Relaxed structures: Cu

One point defect at a time was put into pure Cu: Cu vacancy; O interstitial. The perfect cell has 27 atoms. Its lattice was held, and the atoms relaxed.

A neutral O interstitial in Cu (Fm-3m), 27-atom cell, relaxed in PBEsol (Quantum ESPRESSO):
{"group": "Fm-3m", "cell": {"a": 10.675}, "sites": [["Cu", "4a", 0, 0, 0], ["Cu", "24e", 0, 0, 0.3185], ["Cu", "32f", 0.1675, 0.1675, 0.3325], ["Cu", "48h", 0, 0.1667, 0.1667], ["O", "4b", 0, 0, 0.5]]}
